Relaxed structures: Ba3In2O6

In Ba3In2O6, a fraction x of the In atoms was replaced by Al. Every composition used one cell of 22 atoms with 4 of these sites, and the atoms and the lattice relaxed.

Ba6AlIn3O12 (Amm2), unstable to distortion according to a learned potential, relaxed in PBEsol (VASP):
{"group": "Amm2", "cell": {"a": 5.8, "b": 5.8, "c": 21.457}, "sites": [["Al", "2a", 0, 0, 0.606], ["Ba", "2a", 0, 0, 0.0012], ["Ba", "2a", 0, 0, 0.1802], ["Ba", "2a", 0, 0, 0.8125], ["Ba", "2b", 0.5, 0, 0.3156], ["Ba", "2b", 0.5, 0, 0.5015], ["Ba", "2b", 0.5, 0, 0.6801], ["In", "2a", 0, 0, 0.3974], ["In", "2b", 0.5, 0, 0.1015], ["In", "2b", 0.5, 0, 0.8968], ["O", "2a", 0, 0, 0.2999], ["O", "2a", 0, 0, 0.6901], ["O", "2b", 0.5, 0, 0.1978], ["O", "2b", 0.5, 0, 0.7995], ["O", "8f", 0.2337, 0.2337, 0.587], ["O", "8f", 0.2503, 0.2498, 0.918]]}

Ba3AlInO6 (Cmcm), relaxed in PBEsol (VASP):
{"group": "Cmcm", "cell": {"a": 5.674, "b": 21.422, "c": 5.67}, "sites": [["Al", "4c", 0, 0.1444, 0.25], ["Ba", "4c", 0, 0.0662, 0.75], ["Ba", "4c", 0, 0.2498, 0.75], ["Ba", "4c", 0, 0.4318, 0.75], ["In", "4c", 0, 0.3512, 0.25], ["O", "4c", 0, 0.0599, 0.25], ["O", "4c", 0, 0.4481, 0.25], ["O", "16h", 0.2334, 0.1642, 0.016]]}

Ba6Al3InO12 (Amm2), unstable to distortion according to a learned potential, relaxed in PBEsol (VASP):
{"group": "Amm2", "cell": {"a": 5.564, "b": 5.564, "c": 21.49}, "sites": [["Al", "2a", 0, 0, 0.6056], ["Al", "2b", 0.5, 0, 0.1054], ["Al", "2b", 0.5, 0, 0.8948], ["Ba", "2a", 0, 0, 0.0012], ["Ba", "2a", 0, 0, 0.1805], ["Ba", "2a", 0, 0, 0.8157], ["Ba", "2b", 0.5, 0, 0.3157], ["Ba", "2b", 0.5, 0, 0.5014], ["Ba", "2b", 0.5, 0, 0.6822], ["In", "2a", 0, 0, 0.3983], ["O", "2a", 0, 0, 0.3013], ["O", "2a", 0, 0, 0.689], ["O", "2b", 0.5, 0, 0.1887], ["O", "2b", 0.5, 0, 0.81], ["O", "8f", 0.2501, 0.2493, 0.5881], ["O", "8f", 0.2659, 0.234, 0.9145]]}
